Relaxed structures: SrRu2O6

In SrRu2O6, every Ru atom was replaced by Fe or Os. Each began in the structure of SrRu2O6, and the atoms and the lattice relaxed within its symmetry.

SrRu2O6 (P-31m), relaxed in rev-vdW-DF2 (VASP):
{"group": "P-31m", "cell": {"a": 5.28, "c": 5.084}, "sites": [["O", "6k", 0, 0.3836, 0.2973], ["Ru", "2d", "1/3", "2/3", 0.5], ["Sr", "1a", 0, 0, 0]]}

SrRu2O6 (P-31m), relaxed in PBEsol0 (our DFT code):
{"group": "P-31m", "cell": {"a": 5.186, "c": 5.089}, "sites": [["O", "6k", 0, 0.3841, 0.3025], ["Ru", "2d", "1/3", "2/3", 0.5], ["Sr", "1a", 0, 0, 0]]}

SrFe2O6 (P-31m), spin-polarized, not the ground state, relaxed in r2SCAN (our DFT code):
{"group": "P-31m", "cell": {"a": 4.862, "c": 5.417}, "sites": [["Fe", "2d", "1/3", "2/3", 0.5], ["O", "6k", 0, 0.3816, 0.3094], ["Sr", "1a", 0, 0, 0]]}

SrFe2O6 (P-31m), spin-polarized, not the ground state, relaxed in PBEsol (our DFT code):
{"group": "P-31m", "cell": {"a": 4.848, "c": 5.391}, "sites": [["Fe", "2d", "1/3", "2/3", 0.5], ["O", "6k", 0, 0.3796, 0.309], ["Sr", "1a", 0, 0, 0]]}

SrFe2O6 (P-31m), spin-polarized, not the ground state, relaxed in OFR2 (VASP):
{"group": "P-31m", "cell": {"a": 4.863, "c": 5.396}, "sites": [["Fe", "2d", "1/3", "2/3", 0.5], ["O", "6k", 0, 0.381, 0.3074], ["Sr", "1a", 0, 0, 0]]}

SrFe2O6 (P-31m), spin-polarized, not the ground state, relaxed in PBEsol0 (our DFT code):
{"group": "P-31m", "cell": {"a": 4.81, "c": 5.356}, "sites": [["Fe", "2d", "1/3", "2/3", 0.5], ["O", "6k", 0, 0.3829, 0.3097], ["Sr", "1a", 0, 0, 0]]}

SrFe2O6 (P-31m), spin-polarized, not the ground state, relaxed in HSE06 (VASP):
{"group": "P-31m", "cell": {"a": 4.885, "c": 5.401}, "sites": [["Fe", "2d", "1/3", "2/3", 0.5], ["O", "6k", 0, 0.3851, 0.3087], ["Sr", "1a", 0, 0, 0]]}

SrOs2O6 (P-31m), relaxed in rev-vdW-DF2 (VASP):
{"group": "P-31m", "cell": {"a": 5.353, "c": 5.08}, "sites": [["O", "6k", 0, 0.3804, 0.2968], ["Os", "2d", "1/3", "2/3", 0.5], ["Sr", "1a", 0, 0, 0]]}

SrOs2O6 (P-31m), relaxed in OFR2 (VASP):
{"group": "P-31m", "cell": {"a": 5.326, "c": 5.082}, "sites": [["O", "6k", 0, 0.3802, 0.297], ["Os", "2d", "1/3", "2/3", 0.5], ["Sr", "1a", 0, 0, 0]]}

SrOs2O6 (P-31m), relaxed in PBEsol0 (our DFT code):
{"group": "P-31m", "cell": {"a": 5.242, "c": 5.104}, "sites": [["O", "6k", 0, 0.3803, 0.3028], ["Os", "2d", "1/3", "2/3", 0.5], ["Sr", "1a", 0, 0, 0]]}

SrFe2O6 (P-31m), held on the lattice of SrRu2O6, spin-polarized, relaxed in r2SCAN (our DFT code):
{"group": "P-31m", "cell": {"a": 5.257, "c": 5.115}, "sites": [["Fe", "2d", "1/3", "2/3", 0.5], ["O", "6k", 0, 0.3939, 0.3051], ["Sr", "1a", 0, 0, 0]]}

SrFe2O6 (P-31m), held on the lattice of SrRu2O6, spin-polarized, relaxed in PBEsol (our DFT code):
{"group": "P-31m", "cell": {"a": 5.243, "c": 5.082}, "sites": [["Fe", "2d", "1/3", "2/3", 0.5], ["O", "6k", 0, 0.3916, 0.3057], ["Sr", "1a", 0, 0, 0]]}

SrFe2O6 (P-31m), held on the lattice of SrRu2O6, spin-polarized, relaxed in OFR2 (VASP):
{"group": "P-31m", "cell": {"a": 5.255, "c": 5.074}, "sites": [["Fe", "2d", "1/3", "2/3", 0.5], ["O", "6k", 0, 0.393, 0.3036], ["Sr", "1a", 0, 0, 0]]}

SrFe2O6 (P-31m), held on the lattice of SrRu2O6, spin-polarized, relaxed in PBEsol0 (our DFT code):
{"group": "P-31m", "cell": {"a": 5.186, "c": 5.088}, "sites": [["Fe", "2d", "1/3", "2/3", 0.5], ["O", "6k", 0, 0.3953, 0.3058], ["Sr", "1a", 0, 0, 0]]}

SrFe2O6 (P-31m), held on the lattice of SrRu2O6, spin-polarized, relaxed in HSE06 (VASP):
{"group": "P-31m", "cell": {"a": 5.23, "c": 5.165}, "sites": [["Fe", "2d", "1/3", "2/3", 0.5], ["O", "6k", 0, 0.3967, 0.3051], ["Sr", "1a", 0, 0, 0]]}
